Relaxed structures: In2Te5

The amount of Si in In2Te5 was varied, by putting it in place of one In atom (site 2 of 2) in cells of 28 and 14 atoms. In each cell the atoms and the lattice relaxed.

In2Te5 (Cc), relaxed in HSE06+D3(BJ):
{"group": "Cc", "cell": {"a": 4.287, "b": 16.036, "c": 13.154, "beta": 91.38}, "sites": [["In", "4a", 0.4809, 0.1149, 0.3321], ["In", "4a", 0.4959, 0.4961, 0.5097], ["Te", "4a", 0.0017, 0.3953, 0.0496], ["Te", "4a", 0.0215, 0.2274, 0.7568], ["Te", "4a", 0.046, 0.1652, 0.0725], ["Te", "4a", 0.4686, 0.1939, 0.9132], ["Te", "4a", 0.4815, 0.4939, 0.7915]]}

Si substituting for In (site 2 of 2) in In2Te5 (Cc), 12.5% Si, relaxed in r2SCAN+D3(BJ):
28
Lattice="-2.1851 8.1963 0.0045 8.7674 0.0066 0.0809 -4.3712 -0.0422 -13.6519" pbc="T T T"
Te -2.206 3.232 -12.481
Te 2.147 3.179 -12.421
Si -4.393 6.423 -11.556
In 0.002 6.234 -11.357
Te -2.351 7.816 -10.815
Te 2.334 7.839 -10.763
Te -4.368 4.107 -10.565
Te 0.027 3.661 -10.388
Te -2.096 5.481 -7.695
Te 2.23 5.478 -7.646
Te -2.18 1.597 -7.447
Te 2.226 1.591 -7.446
In -2.17 8.085 -6.832
In 2.215 8.072 -6.768
Te -0.012 4.988 -5.629
Te 4.377 4.981 -5.535
In 2.187 1.904 -4.566
In 6.57 1.89 -4.493
Te 0.006 0.181 -3.963
Te 4.365 0.183 -3.902
Te -2.184 4.447 -3.586
Te 2.249 4.452 -3.542
Te 0.067 2.697 -0.914
Te 4.412 2.637 -0.818
Te 4.423 6.539 -0.597
Te -0.016 6.491 -0.498
In -0.038 0.097 -0.069
In 4.413 0.014 -0.043

Si substituting for In (site 2 of 2) in In2Te5 (Cc), 12.5% Si, relaxed in rVV10:
28
Lattice="-2.229 8.2626 0.0141 8.9475 0.0079 0.0662 -4.4389 -0.0533 -13.5731" pbc="T T T"
Te -2.208 3.238 -12.355
Te 2.245 3.175 -12.319
Si -4.457 6.456 -11.444
In 0.032 6.284 -11.25
Te -2.391 7.907 -10.742
Te 2.429 7.937 -10.7
Te -4.442 4.1 -10.402
Te 0.032 3.65 -10.237
Te -2.156 5.479 -7.675
Te 2.273 5.477 -7.641
Te 2.28 1.661 -7.473
Te -2.227 1.681 -7.445
In -2.211 8.175 -6.884
In 2.271 8.157 -6.821
Te 0.013 5.035 -5.558
Te 4.495 5.036 -5.489
In 2.243 1.911 -4.515
In 6.715 1.892 -4.431
Te 0.022 0.137 -3.94
Te 4.461 0.14 -3.882
Te -2.228 4.509 -3.48
Te 2.283 4.512 -3.446
Te 0.045 2.767 -0.924
Te 4.494 2.716 -0.845
Te 4.511 6.524 -0.646
Te -0.008 6.47 -0.514
In -0.032 0.069 -0.174
In 2.277 8.264 -0.135

Si substituting for In (site 2 of 2) in In2Te5 (Cc), 12.5% Si, relaxed in HSE06+D3(BJ):
28
Lattice="-2.1483 7.9193 -0.0206 8.6486 0.0139 0.1609 -4.441 -0.0375 -13.1698" pbc="T T T"
Te -2.413 3.137 -11.996
Te 1.893 3.011 -11.922
Si -4.461 6.199 -11.11
In -0.166 6.02 -10.888
Te -2.463 7.63 -10.382
Te 2.151 7.611 -10.269
Te -4.338 3.901 -10.074
Te 0.005 3.484 -9.87
Te -1.983 5.259 -7.514
Te 2.312 5.243 -7.425
Te -2.235 1.626 -7.229
Te 2.136 1.604 -7.215
In -2.225 7.841 -6.685
In 2.11 7.811 -6.563
Te -0.165 4.83 -5.386
Te 4.17 4.85 -5.293
In 2.043 1.859 -4.35
In 6.361 1.843 -4.206
Te -0.094 0.127 -3.799
Te 4.195 0.128 -3.686
Te -2.084 4.358 -3.359
Te 2.266 4.35 -3.267
Te 0.221 2.651 -0.951
Te 4.494 2.631 -0.848
Te 4.376 6.256 -0.592
Te -0.005 6.206 -0.522
In 4.342 0.023 -0.072
In -0.043 0.077 -0.099

Si substituting for In (site 2 of 2) in In2Te5 (Cc), 25% Si, relaxed in r2SCAN+D3(BJ):
14
Lattice="-4.5338 0.0022 0.0733 -2.2725 8.1508 0.0684 0.3564 -0.0507 -13.3967" pbc="T T T"
Te -1.674 3.214 -12.234
Si -4.195 6.48 -11.168
Te -1.909 7.6 -10.552
Te -4.301 4.092 -10.26
Te -2.34 5.452 -7.55
Te -2.118 1.584 -7.313
In -2.105 8.065 -6.734
Te -4.157 4.939 -5.429
In -2.053 1.814 -4.434
Te -4.331 0.141 -3.85
Te -2.274 4.352 -3.406
Te -4.74 2.589 -0.821
Te -4.583 6.44 -0.364
In -2.306 8.135 0.025

Si substituting for In (site 2 of 2) in In2Te5 (Cc), 25% Si, relaxed in rVV10:
14
Lattice="-4.5991 0.0019 0.0367 -2.3045 8.1943 0.0493 0.2536 -0.0498 -13.3747" pbc="T T T"
Te -1.867 3.249 -12.191
Si -4.355 6.539 -11.176
Te -2.042 7.715 -10.548
Te -4.467 4.118 -10.206
Te -2.378 5.381 -7.564
Te -2.173 1.619 -7.371
In -2.163 8.083 -6.815
Te -4.321 4.948 -5.415
In -2.126 1.792 -4.419
Te -4.441 0.073 -3.866
Te -2.341 4.384 -3.347
Te -4.776 2.703 -0.872
Te -4.621 6.443 -0.449
In -0.01 0.008 -0.134
